Computed properties of MgCu2Zn3Si2 (P3m1)

MgCu2Zn3Si2 was modelled from MgRh2Zn3Si2 (P3m1) by replacing Rh by Cu.

We optimised the atoms and lattice with plane-wave r2SCAN in VASP, keeping the symmetry. For comparison we relaxed it with the machine-learned potential PET-OMat-S.

Computing times, on virtual CPUs of a shared Intel Xeon server
Method | k-points | One run
r2SCAN (VASP) | 11×11×5 | not given
r2SCAN (GPAW) | 11×11×5 | 2.8 min on 8 CPUs
OFR2 (VASP) | 11×11×5 | not given
TPSS (VASP) | 11×11×5 | not given
HSE06 (VASP) | 10×10×4 | not given
PET-OMat-S | n/a | under 1 s on 1 CPU
One run is the wall time to compute the 8-atom cell from scratch, at fixed geometry with those k-points, plus any analysis of its bands, orbitals and charges, which differs between methods. HSE06 (VASP) takes its exact exchange from every second k-point along each axis.

A machine-learned potential finds that this structure, once disturbed, distorts and gains at least 51 meV per atom. The density of states is a broadened average over interpolated bands, and can be 20% or more from the value at the Fermi level itself.

The crystal is trigonal (P3m1). Its primitive cell in extended XYZ format, in Å:
8
Lattice="3.9938 0 0 -1.9969 3.4588 0 0 0 8.7836" pbc="T T T"
Mg 0 0 0.023
Si 1.997 1.153 2.437
Si 1.997 1.153 7.122
Zn 0 0 5.742
Zn 0 2.306 1.65
Zn 0 2.306 4.398
Cu 0 0 3.213
Cu 0 2.306 6.995

Property | Method and value
Formation energy (eV/atom) | r2SCAN gives 0.065, PET-OMat-S gives 0.052
Volume per atom (Å³) | r2SCAN gives 15.17, PET-OMat-S gives 15.64
Bulk modulus (GPa) | PET-OMat-S gives 68
Density of states at E_F (states/eV per atom) | r2SCAN gives 0.26

It has no band gap in r2SCAN. It has none in HSE06 either.

At 0 K, PET-OMat-S finds it unstable, with imaginary vibration in a supercell of 32 atoms (down to 85i cm⁻¹). In r2SCAN it is unstable against its elements.